Relaxed structures: NaBaAgSnSe4

Films of NaBaAgSnSe4 with (100) faces were cut to different thicknesses. Each has the bulk's composition, and bare surfaces. The in-plane lattice was held at the bulk's, and all atoms relaxed.

NaBaAgSnSe4 (I-4), relaxed in HSE06 (our DFT code):
{"group": "I-4", "cell": {"a": 7.473, "c": 8.421}, "sites": [["Ag", "2b", 0, 0, 0.5], ["Ba", "2d", 0, 0.5, 0.75], ["Na", "2a", 0, 0, 0], ["Se", "8g", 0.1888, 0.7052, 0.4204], ["Sn", "2c", 0, 0.5, 0.25]]}

NaBaAgSnSe4 (I-4), relaxed in PBEsol+D3(BJ)+SOC (our DFT code):
{"group": "I-4", "cell": {"a": 7.321, "c": 7.947}, "sites": [["Ag", "2b", 0, 0, 0.5], ["Ba", "2d", 0, 0.5, 0.75], ["Na", "2a", 0, 0, 0], ["Se", "8g", 0.1945, 0.7133, 0.4248], ["Sn", "2c", 0, 0.5, 0.25]]}

NaBaAgSnSe4 (I-4), relaxed in r2SCAN+SOC (our DFT code):
{"group": "I-4", "cell": {"a": 7.461, "c": 8.397}, "sites": [["Ag", "2b", 0, 0, 0.5], ["Ba", "2d", 0, 0.5, 0.75], ["Na", "2a", 0, 0, 0], ["Se", "8g", 0.19, 0.7071, 0.4202], ["Sn", "2c", 0, 0.5, 0.25]]}

The (100) surface of NaBaAgSnSe4 (I-4), 3.7 Å film, relaxed in HSE06 (our DFT code):
8
Lattice="7.4723 0 0 0 8.4219 0 0 0 16.1374" pbc="T T F"
Se 6.113 3.799 6.626
Se 1.577 0.575 6.836
Ag 3.736 0.409 8.069
Sn 0 2.234 8.069
Na 3.736 3.314 8.069
Ba 0 6.348 8.069
Se 5.895 0.575 9.302
Se 1.36 3.799 9.511

The (100) surface of NaBaAgSnSe4 (I-4), 3.7 Å film, relaxed in PBEsol (GPAW):
8
Lattice="7.4074 0 0 0 8.2395 0 0 0 16.1374" pbc="T T F"
Se 6.063 3.723 6.584
Se 1.6 0.55 6.813
Ag 3.704 0.391 8.069
Sn 0 2.187 8.069
Na 3.704 3.259 8.069
Ba 0 6.214 8.069
Se 5.807 0.55 9.324
Se 1.344 3.723 9.553

The (100) surface of NaBaAgSnSe4 (I-4), 3.7 Å film, relaxed in r2SCAN (our DFT code):
8
Lattice="7.4642 0 0 0 8.3909 0 0 0 16.1374" pbc="T T F"
Se 6.1 3.785 6.612
Se 1.592 0.582 6.823
Ag 3.732 0.409 8.069
Sn 0 2.234 8.069
Na 3.732 3.271 8.069
Ba 0 6.331 8.069
Se 5.872 0.582 9.315
Se 1.364 3.785 9.525

The (100) surface of NaBaAgSnSe4 (I-4), 3.7 Å film, relaxed in PBEsol+D3(BJ)+SOC (our DFT code):
8
Lattice="7.3209 0 0 0 7.9446 0 0 0 16.1374" pbc="T T F"
Se 5.98 3.597 6.546
Se 1.605 0.529 6.755
Ag 3.66 0.317 8.069
Sn 0 2.104 8.069
Na 3.66 3.182 8.069
Ba 0 6.007 8.069
Se 5.716 0.529 9.383
Se 1.341 3.597 9.592

The (100) surface of NaBaAgSnSe4 (I-4), 3.7 Å film, relaxed in r2SCAN+SOC (our DFT code):
8
Lattice="7.4627 0 0 0 8.3942 0 0 0 16.1374" pbc="T T F"
Se 6.099 3.787 6.612
Se 1.592 0.582 6.823
Ag 3.731 0.409 8.069
Sn 0 2.235 8.069
Na 3.731 3.271 8.069
Ba 0 6.333 8.069
Se 5.871 0.582 9.314
Se 1.363 3.787 9.525

The (100) surface of NaBaAgSnSe4 (I-4), 7.4 Å film, relaxed in HSE06 (our DFT code):
16
Lattice="7.4723 0 0 0 8.4219 0 0 0 19.8394" pbc="T T F"
Se 6.239 4.016 6.422
Se 1.442 0.622 6.568
Na 3.652 2.938 6.977
Sn 7.385 2.272 7.787
Ba 7.428 6.472 8.313
Ag 3.229 0.311 8.423
Se 5.708 0.833 9.129
Se 1.633 3.591 9.176
Se 5.5 5.044 10.711
Se 2.103 7.802 10.663
Ag 0.507 4.522 11.417
Ba 3.78 2.261 11.527
Sn 3.823 6.482 12.052
Na 0.085 7.149 12.862
Se 2.294 4.833 13.272
Se 4.969 8.227 13.417

The (100) surface of NaBaAgSnSe4 (I-4), 7.4 Å film, relaxed in PBEsol (GPAW):
16
Lattice="7.4074 0 0 0 8.2395 0 0 0 19.8394" pbc="T T F"
Se 6.195 3.948 6.409
Se 1.471 0.592 6.582
Na 3.623 2.877 6.977
Sn 7.307 2.211 7.812
Ba 7.389 6.336 8.308
Ag 3.171 0.344 8.479
Se 5.621 0.777 9.168
Se 1.646 3.513 9.199
Se 2.057 7.633 10.64
Se 5.49 4.897 10.671
Ag 0.533 4.464 11.36
Ba 3.722 2.216 11.531
Sn 3.804 6.331 12.028
Na 0.08 6.997 12.863
Se 2.232 4.712 13.258
Se 4.916 8.068 13.43

The (100) surface of NaBaAgSnSe4 (I-4), 7.4 Å film, relaxed in r2SCAN (our DFT code):
16
Lattice="7.4642 0 0 0 8.3909 0 0 0 19.8394" pbc="T T F"
Se 6.236 3.997 6.411
Se 1.468 0.62 6.567
Na 3.653 2.903 6.973
Sn 7.385 2.264 7.79
Ba 7.431 6.453 8.3
Ag 3.222 0.33 8.452
Se 5.699 0.828 9.145
Se 1.657 3.583 9.178
Se 5.498 5.023 10.694
Se 2.075 7.778 10.661
Ag 0.51 4.525 11.387
Ba 3.765 2.258 11.54
Sn 3.812 6.459 12.049
Na 0.08 7.099 12.866
Se 2.264 4.815 13.273
Se 4.96 8.193 13.429

The (100) surface of NaBaAgSnSe4 (I-4), 7.4 Å film, relaxed in PBEsol+D3(BJ)+SOC (our DFT code):
16
Lattice="7.3209 0 0 0 7.9446 0 0 0 19.8394" pbc="T T F"
Se 6.173 3.791 6.372
Se 1.569 0.53 6.593
Na 3.622 2.835 7.036
Sn 7.297 2.119 7.834
Ba 0.006 6.109 8.277
Ag 3.24 0.288 8.515
Se 1.703 3.444 9.207
Se 5.639 0.745 9.276
Se 5.342 4.717 10.564
Se 1.958 7.417 10.632
Ag 0.42 4.26 11.325
Ba 3.654 2.137 11.563
Sn 3.685 6.091 12.006
Na 0.038 6.807 12.804
Se 2.091 4.503 13.246
Se 4.809 7.764 13.468

The (100) surface of NaBaAgSnSe4 (I-4), 7.4 Å film, relaxed in r2SCAN+SOC (our DFT code):
16
Lattice="7.4627 0 0 0 8.3942 0 0 0 19.8394" pbc="T T F"
Se 6.234 3.999 6.412
Se 1.467 0.62 6.567
Na 3.651 2.903 6.972
Sn 7.382 2.265 7.791
Ba 7.429 6.456 8.3
Ag 3.219 0.33 8.453
Se 5.696 0.828 9.145
Se 1.657 3.584 9.178
Se 5.498 5.025 10.695
Se 2.075 7.781 10.662
Ag 0.512 4.527 11.386
Ba 3.765 2.259 11.539
Sn 3.812 6.462 12.048
Na 0.081 7.1 12.868
Se 2.265 4.818 13.272
Se 4.96 8.197 13.428

The (100) surface of NaBaAgSnSe4 (I-4), 11.1 Å film, relaxed in HSE06 (our DFT code):
24
Lattice="7.4723 0 0 0 8.4219 0 0 0 23.5413" pbc="T T F"
Se 6.437 3.92 6.452
Se 1.438 0.451 6.589
Sn 0.032 2.146 7.83
Na 4.046 3.405 7.918
Ag 3.386 0.339 8.248
Ba 0.012 6.342 8.375
Se 5.756 0.789 9.199
Se 1.473 3.361 9.58
Se 5.217 4.806 10.326
Se 2.173 7.764 10.476
Na 0 0.787 11.771
Ba 3.736 2.085 11.771
Ag 0 4.229 11.771
Sn 3.736 6.263 11.771
Se 5.299 7.764 13.065
Se 2.255 4.806 13.216
Se 5.999 3.361 13.962
Se 1.716 0.789 14.342
Ba 7.46 6.342 15.166
Ag 4.086 0.339 15.293
Na 3.426 3.405 15.624
Sn 7.441 2.146 15.711
Se 6.035 0.451 16.952
Se 1.035 3.92 17.089

The (100) surface of NaBaAgSnSe4 (I-4), 11.1 Å film, relaxed in PBEsol (GPAW):
24
Lattice="7.4074 0 0 0 8.2395 0 0 0 23.5413" pbc="T T F"
Se 6.368 3.851 6.46
Se 1.514 0.467 6.629
Sn 0.021 2.099 7.871
Na 3.964 3.247 7.872
Ag 3.303 0.311 8.411
Ba 0.019 6.215 8.405
Se 5.679 0.723 9.242
Se 1.446 3.312 9.654
Se 5.2 4.651 10.312
Se 2.087 7.602 10.533
Na 0 0.992 11.771
Ba 3.704 2.022 11.771
Ag 0 4.212 11.771
Sn 3.704 6.094 11.771
Se 5.321 7.602 13.008
Se 2.207 4.651 13.229
Se 5.961 3.312 13.888
Se 1.729 0.723 14.299
Ag 4.105 0.311 15.131
Ba 7.388 6.215 15.137
Sn 7.386 2.099 15.671
Na 3.444 3.247 15.669
Se 5.894 0.467 16.912
Se 1.039 3.851 17.081

The (100) surface of NaBaAgSnSe4 (I-4), 11.1 Å film, relaxed in r2SCAN (our DFT code):
24
Lattice="7.4642 0 0 0 8.3909 0 0 0 23.5413" pbc="T T F"
Se 6.418 3.897 6.438
Se 1.476 0.471 6.593
Sn 0.028 2.14 7.832
Na 4.022 3.343 7.9
Ag 3.363 0.337 8.312
Ba 0.012 6.321 8.368
Se 5.744 0.774 9.214
Se 1.467 3.356 9.599
Se 5.212 4.777 10.308
Se 2.136 7.729 10.501
Na 0 0.876 11.771
Ba 3.732 2.071 11.771
Ag 0 4.251 11.771
Sn 3.732 6.229 11.771
Se 5.328 7.729 13.04
Se 2.253 4.777 13.234
Se 5.997 3.356 13.943
Se 1.721 0.774 14.327
Ag 4.101 0.337 15.229
Ba 7.453 6.321 15.173
Na 3.442 3.343 15.642
Sn 7.436 2.14 15.709
Se 5.988 0.471 16.949
Se 1.046 3.897 17.104

The (100) surface of NaBaAgSnSe4 (I-4), 11.1 Å film, relaxed in PBEsol+D3(BJ)+SOC (our DFT code):
24
Lattice="7.3209 0 0 0 7.9446 0 0 0 23.5413" pbc="T T F"
Se 6.242 3.699 6.458
Se 1.604 0.466 6.667
Na 3.845 3.074 7.843
Sn 0.028 2.02 7.91
Ba 0.039 5.991 8.382
Ag 3.266 0.201 8.558
Se 5.645 0.649 9.328
Se 1.452 3.247 9.678
Se 5.134 4.456 10.264
Se 1.954 7.313 10.623
Na 0 1.18 11.771
Ba 3.66 1.934 11.771
Ag 0 4.277 11.771
Sn 3.66 5.852 11.771
Se 5.367 7.313 12.919
Se 2.187 4.456 13.277
Se 5.869 3.247 13.863
Se 1.676 0.649 14.214
Ag 4.055 0.201 14.983
Ba 7.282 5.991 15.159
Sn 7.292 2.02 15.631
Na 3.476 3.074 15.699
Se 5.717 0.466 16.874
Se 1.079 3.699 17.083

The (100) surface of NaBaAgSnSe4 (I-4), 11.1 Å film, relaxed in r2SCAN+SOC (our DFT code):
24
Lattice="7.4627 0 0 0 8.3942 0 0 0 23.5413" pbc="T T F"
Se 6.416 3.899 6.439
Se 1.475 0.472 6.594
Sn 0.026 2.141 7.833
Na 4.019 3.343 7.9
Ag 3.359 0.338 8.315
Ba 0.01 6.324 8.37
Se 5.74 0.774 9.215
Se 1.466 3.356 9.6
Se 5.21 4.778 10.308
Se 2.134 7.732 10.502
Na 0 0.879 11.771
Ba 3.731 2.072 11.771
Ag 0 4.25 11.771
Sn 3.731 6.231 11.771
Se 5.329 7.732 13.039
Se 2.252 4.778 13.234
Se 5.997 3.356 13.941
Se 1.723 0.774 14.326
Ag 4.103 0.338 15.226
Ba 7.452 6.324 15.172
Na 3.443 3.343 15.641
Sn 7.436 2.141 15.708
Se 5.988 0.472 16.947
Se 1.047 3.899 17.102

The (100) surface of NaBaAgSnSe4 (I-4), 14.8 Å film, relaxed in HSE06 (our DFT code):
32
Lattice="7.4723 0 0 0 8.4219 0 0 0 27.2433" pbc="T T F"
Se 6.431 3.892 6.442
Se 1.446 0.451 6.567
Sn 0.056 2.142 7.831
Na 4.07 3.437 7.946
Ag 3.426 0.35 8.187
Ba 0.041 6.326 8.313
Se 5.77 0.787 9.202
Se 1.525 3.404 9.517
Se 5.218 4.871 10.331
Se 2.22 7.78 10.412
Na 7.323 0.366 11.723
Ag 0.009 4.218 11.652
Ba 3.678 2.1 11.85
Sn 3.718 6.293 11.794
Se 2.204 4.821 13.178
Se 5.14 7.716 13.331
Se 6.069 3.505 13.913
Se 1.532 0.61 14.065
Sn 0.018 2.082 15.449
Ba 0.058 6.311 15.394
Na 3.885 4.577 15.52
Ag 3.727 0.007 15.591
Se 1.516 3.569 16.831
Se 5.991 0.66 16.912
Se 2.212 7.615 17.726
Se 5.438 4.998 18.041
Ba 3.695 2.115 18.931
Ag 0.31 4.561 19.056
Na 7.139 7.648 19.297
Sn 3.681 6.353 19.412
Se 2.29 4.662 20.676
Se 4.777 8.103 20.801

The (100) surface of NaBaAgSnSe4 (I-4), 14.8 Å film, relaxed in PBEsol (GPAW):
32
Lattice="7.4074 0 0 0 8.2395 0 0 0 27.2433" pbc="T T F"
Se 6.353 3.823 6.484
Se 1.49 0.454 6.615
Sn 0.03 2.086 7.897
Na 3.967 3.287 7.917
Ag 3.33 0.325 8.337
Ba 0.03 6.198 8.389
Se 5.667 0.719 9.266
Se 1.484 3.332 9.619
Se 5.158 4.723 10.326
Se 2.134 7.638 10.474
Ag 7.361 4.12 11.65
Na 7.243 0.58 11.784
Sn 3.669 6.138 11.82
Ba 3.644 2.041 11.871
Se 2.111 4.669 13.171
Se 5.103 7.544 13.389
Se 6.008 3.424 13.854
Se 1.593 0.549 14.072
Sn 0.034 2.018 15.423
Ba 0.06 6.161 15.372
Na 3.868 4.7 15.459
Ag 3.75 0 15.594
Se 1.569 3.519 16.769
Se 5.953 0.603 16.917
Se 2.22 7.452 17.624
Se 5.444 4.839 17.977
Ba 3.674 2.079 18.855
Ag 0.374 4.445 18.906
Sn 3.674 6.206 19.346
Na 7.144 7.406 19.326
Se 2.214 4.573 20.628
Se 4.758 7.943 20.76

The (100) surface of NaBaAgSnSe4 (I-4), 14.8 Å film, relaxed in r2SCAN (our DFT code):
32
Lattice="7.4642 0 0 0 8.3909 0 0 0 27.2433" pbc="T T F"
Se 6.405 3.869 6.435
Se 1.468 0.466 6.567
Sn 0.045 2.134 7.839
Na 4.039 3.38 7.935
Ag 3.4 0.356 8.233
Ba 0.031 6.304 8.316
Se 5.746 0.773 9.222
Se 1.511 3.392 9.542
Se 5.203 4.842 10.316
Se 2.186 7.749 10.423
Na 7.312 0.44 11.735
Ag 7.452 4.211 11.656
Sn 3.706 6.263 11.793
Ba 3.674 2.086 11.854
Se 2.182 4.794 13.181
Se 5.146 7.678 13.337
Se 6.051 3.483 13.906
Se 1.55 0.598 14.062
Sn 0.026 2.068 15.45
Ba 0.058 6.282 15.389
Na 3.884 4.636 15.508
Ag 3.745 0.016 15.587
Se 1.546 3.553 16.82
Se 5.994 0.646 16.927
Se 2.221 7.587 17.701
Se 5.451 4.968 18.021
Ba 3.702 2.108 18.928
Ag 0.332 4.552 19.01
Na 7.157 7.575 19.308
Sn 3.687 6.33 19.405
Se 2.264 4.662 20.676
Se 4.791 8.064 20.808

The (100) surface of NaBaAgSnSe4 (I-4), 14.8 Å film, relaxed in PBEsol+D3(BJ)+SOC (our DFT code):
32
Lattice="7.3209 0 0 0 7.9446 0 0 0 27.2433" pbc="T T F"
Se 6.195 3.677 6.524
Se 1.513 0.439 6.659
Na 3.809 3.123 7.923
Sn 7.315 1.996 7.966
Ba 0.01 5.97 8.426
Ag 3.251 0.217 8.467
Se 5.578 0.635 9.365
Se 1.433 3.223 9.707
Se 5.063 4.517 10.305
Se 1.99 7.353 10.568
Ag 7.221 4.093 11.728
Na 7.147 0.821 11.814
Sn 3.608 5.898 11.834
Ba 3.604 1.938 11.885
Se 2.077 4.449 13.218
Se 5.111 7.265 13.359
Se 5.871 3.293 13.884
Se 1.583 0.476 14.025
Sn 0.052 1.925 15.409
Na 3.835 4.793 15.429
Ba 0.056 5.91 15.358
Ag 3.76 0.121 15.515
Se 1.67 3.381 16.676
Se 5.918 0.545 16.939
Se 2.227 7.195 17.537
Se 5.403 4.607 17.878
Ba 3.65 1.998 18.818
Ag 0.409 4.189 18.776
Sn 3.666 5.968 19.278
Na 7.172 7.096 19.32
Se 2.148 4.411 20.584
Se 4.787 7.65 20.719

The (100) surface of NaBaAgSnSe4 (I-4), 14.8 Å film, relaxed in r2SCAN+SOC (our DFT code):
32
Lattice="7.4627 0 0 0 8.3942 0 0 0 27.2433" pbc="T T F"
Se 6.415 3.869 6.432
Se 1.482 0.468 6.567
Sn 0.058 2.136 7.837
Na 4.05 3.38 7.934
Ag 3.412 0.358 8.234
Ba 0.04 6.307 8.311
Se 5.756 0.775 9.222
Se 1.522 3.398 9.538
Se 5.21 4.847 10.316
Se 2.192 7.752 10.421
Na 7.313 0.424 11.738
Ag 7.456 4.215 11.65
Sn 3.709 6.265 11.793
Ba 3.676 2.087 11.852
Se 2.182 4.797 13.178
Se 5.142 7.682 13.341
Se 6.052 3.485 13.902
Se 1.55 0.6 14.065
Sn 0.022 2.068 15.45
Ba 0.055 6.284 15.391
Na 3.881 4.621 15.506
Ag 3.738 0.018 15.593
Se 1.539 3.555 16.822
Se 5.984 0.65 16.927
Se 2.209 7.595 17.705
Se 5.438 4.972 18.021
Ba 3.691 2.11 18.932
Ag 0.319 4.555 19.009
Na 7.144 7.577 19.31
Sn 3.674 6.333 19.406
Se 2.249 4.665 20.676
Se 4.779 8.066 20.811
